Orthorhombic Si5C3Ge2 from first principles

The starting structure is that of Si (Fd-3m), with 1/5 of the Si replaced by Ge and 3/10 of the Si replaced by C in one ordered arrangement.

Method
The geometry is from LDA (420 eV cutoff) under symmetry constraints. Values from the machine-learned potential PET-MAD-S 1.6 follow a separate relaxation.

Computing times, on virtual CPUs of a shared Intel Xeon (Granite Rapids) server
Method | k-points | One run
LDA | 10×10×10 | 2.7 min on 2 CPUs
r2SCAN | 10×10×10 | 5.8 min on 1 CPU
PET-MAD-S 1.6 | n/a | under 1 s on 1 CPU
One run is the wall time to compute the 10-atom cell from scratch, at fixed geometry with those k-points, plus any analysis of its bands, orbitals and charges, which differs between methods.

A machine-learned potential finds that this structure, once disturbed, distorts and gains at least 159 meV per atom. The density of states is a broadened average over interpolated bands, and can be 20% or more from the value at the Fermi level itself. The formation energy's elemental references include diamond-cubic C. The k-mesh alone can make changes of about 3% in the density of states, so its trend here is hardly resolved.

Structure
The crystal is orthorhombic, Imm2 (No. 44), with a = 3.101 Å, b = 3.601 Å, c = 25.418 Å. Its sites are C 2b (1/2, 0, 0.2440), 2a (0, 0, 0.7135), 2b (1/2, 0, 0.4426); Si 2b (0, 1/2, 0.3396), 2a (0, 0, 0.9092), 2a (0, 0, 0.2842), 2b (0, 1/2, 0.1737), 2a (0, 0, 0.4842); Ge 2b (1/2, 0, 0.0422), 2a (0, 0, 0.1168).

Properties
Formation energy (eV/atom): LDA gives 0.528, PET-MAD-S 1.6 gives 0.529
Volume per atom (Å³): LDA gives 14.19, PET-MAD-S 1.6 gives 14.56
Density of states at E_F (states/eV per atom): LDA gives 0.19

It has no band gap in LDA. The tight-binding model GFN1-xTB disagrees on the volume per atom, giving 15.67 Å³.

Stability
At 0 K, PET-MAD-S 1.6 finds it unstable, with imaginary vibration at the zone centre (down to 474i cm⁻¹). In LDA it is unstable against its elements.